Relaxed structures: AgBiS

Hydrostatic pressure was applied to AgBiS. The atoms and the lattice relaxed at each pressure.

AgBiS (P1), relaxed in PBEsol (our DFT code):
6
Lattice="4.3294 -0.2204 -0.2414 0.635 5.5856 0.2967 -0.3787 1.4818 6.2547" pbc="T T T"
Bi 4.758 5.211 0.23
S 4.552 2.313 0.494
Ag 2.566 3.018 1.685
S 1.639 4.647 3.412
Bi 1.444 1.483 4.112
Ag 3.818 3.743 4.252

AgBiS (P1), relaxed in BEEF-vdW (VASP):
6
Lattice="4.4844 -0.2776 -0.2201 0.5898 5.8187 0.1648 -0.3754 1.3886 6.4418" pbc="T T T"
Bi 4.879 5.445 0.073
S 4.621 2.244 0.485
Ag 2.565 3.033 1.648
S 1.706 4.741 3.475
Bi 1.551 1.383 4.25
Ag 3.948 3.874 4.341

AgBiS (P1), relaxed in r2SCAN (VASP):
6
Lattice="4.4015 -0.3392 -0.1691 0.4991 5.7872 0.1465 -0.3275 1.371 6.2439" pbc="T T T"
Bi 4.683 5.346 0.13
S 4.5 2.159 0.503
Ag 2.474 2.979 1.611
S 1.672 4.693 3.365
Bi 1.572 1.338 4.14
Ag 3.85 3.813 4.222

AgBiS (P1), at 2 GPa, relaxed in PBEsol (our DFT code):
6
Lattice="4.2865 -0.3095 -0.2182 0.5131 5.5812 0.3378 -0.377 1.5397 6.0637" pbc="T T T"
Bi 4.534 5.107 0.403
S 0.185 2.496 0.722
Ag 2.477 2.939 1.634
S 1.613 4.73 3.296
Bi 1.379 1.534 4.047
Ag 3.742 3.674 4.093

AgBiS (P1), at 2 GPa, relaxed in BEEF-vdW (VASP):
6
Lattice="4.4372 -0.3036 -0.2127 0.5451 5.7025 0.28 -0.3732 1.4957 6.2653" pbc="T T T"
Bi 4.725 5.247 0.31
S 4.603 2.192 0.511
Ag 2.541 2.925 1.654
S 1.697 4.809 3.384
Bi 1.474 1.491 4.207
Ag 3.901 3.82 4.206

AgBiS (P1), at 2 GPa, relaxed in r2SCAN (VASP):
6
Lattice="4.36 -0.3422 -0.1743 0.4849 5.6735 0.2468 -0.3358 1.4611 6.1186" pbc="T T T"
Bi 4.577 5.178 0.32
S 4.488 2.131 0.516
Ag 2.46 2.902 1.623
S 1.677 4.75 3.298
Bi 1.489 1.443 4.119
Ag 3.828 3.751 4.112

AgBiS (P1), at 2 GPa, relaxed in r2SCANh (our DFT code):
6
Lattice="4.344 -0.4519 -0.0635 0.3543 5.8121 0.1557 -0.2291 1.4092 5.9575" pbc="T T T"
Bi 4.408 5.191 0.404
S 4.355 1.979 0.542
Ag 2.303 2.82 1.576
S 1.736 4.877 3.135
Ag 3.831 3.802 3.997
Bi 1.642 1.367 4.124

AgBiS (P1), at 2 GPa, relaxed in HSE06 (our DFT code):
6
Lattice="4.3603 -0.3486 -0.1617 0.4779 5.6892 0.2306 -0.3207 1.446 6.1329" pbc="T T T"
Bi 4.609 5.182 0.304
S 4.435 2.09 0.527
Ag 2.397 2.9 1.596
S 1.695 4.767 3.305
Bi 1.546 1.417 4.147
Ag 3.849 3.791 4.141

AgBiS (P1), at 4 GPa, relaxed in PBEsol (our DFT code):
6
Lattice="4.2524 -0.2662 -0.1767 0.5655 5.5313 0.3557 -0.3066 1.5383 5.9509" pbc="T T T"
Bi 4.487 5.106 0.554
S 0.289 2.493 0.666
Ag 2.524 2.839 1.632
S 1.696 4.773 3.229
Bi 1.375 1.572 4.039
Ag 3.782 3.667 4.004

AgBiS (P1), at 4 GPa, relaxed in r2SCAN (VASP):
6
Lattice="4.335 -0.3101 -0.1407 0.5224 5.586 0.2737 -0.281 1.4624 5.9926" pbc="T T T"
S 4.523 2.189 0.491
Bi 4.522 5.104 0.491
Ag 2.46 2.741 1.626
S 1.784 4.796 3.214
Ag 3.898 3.683 3.963
Bi 1.476 1.496 4.139

AgBiS (P1), at 4 GPa, relaxed in r2SCANh (our DFT code):
6
Lattice="4.2896 -0.4186 -0.0329 0.3882 5.7021 0.1947 -0.1738 1.4131 5.8847" pbc="T T T"
S 4.318 1.996 0.534
Bi 4.322 5.076 0.563
Ag 2.257 2.71 1.62
S 1.862 4.917 3.068
Ag 3.911 3.704 3.905
Bi 1.619 1.425 4.174

AgBiS (P1), at 4 GPa, relaxed in HSE06 (our DFT code):
6
Lattice="4.2829 -0.4155 0.0129 0.3956 5.7104 0.1925 -0.1086 1.406 5.8835" pbc="T T T"
S 4.252 1.978 0.563
Bi 4.33 5.06 0.623
Ag 2.175 2.692 1.639
S 1.958 4.958 3.047
Ag 3.997 3.752 3.942
Bi 1.722 1.412 4.226

AgBiS (P1), at 8 GPa, relaxed in PBEsol (our DFT code):
6
Lattice="3.8011 0.3554 0.2772 1.3324 5.7128 -0.1049 0.5523 0.9563 5.6566" pbc="T T T"
S 1.484 2.638 0.117
Bi 4.251 5.696 0.627
Ag 3.451 2.581 2.028
S 2.332 4.821 2.479
Bi 1.606 1.457 3.832
Ag 4.062 4.422 4.284

AgBiS (P1), at 8 GPa, relaxed in BEEF-vdW (VASP):
6
Lattice="3.9141 0.3759 0.267 1.3899 5.856 -0.1077 0.5465 0.9866 5.784" pbc="T T T"
S 1.464 2.721 0.127
Bi 4.393 5.835 0.613
Ag 3.525 2.63 2.071
S 2.493 5.009 2.497
Bi 1.664 1.491 3.942
Ag 4.164 4.521 4.366

AgBiS (P1), at 8 GPa, relaxed in r2SCAN (VASP):
6
Lattice="3.934 0.3919 0.2637 1.4244 5.791 -0.0709 0.5547 1.0115 5.6665" pbc="T T T"
S 1.441 2.75 0.158
Bi 4.448 5.814 0.613
Ag 3.531 2.609 2.042
S 2.57 4.966 2.492
Bi 1.681 1.486 3.857
Ag 4.223 4.479 4.293
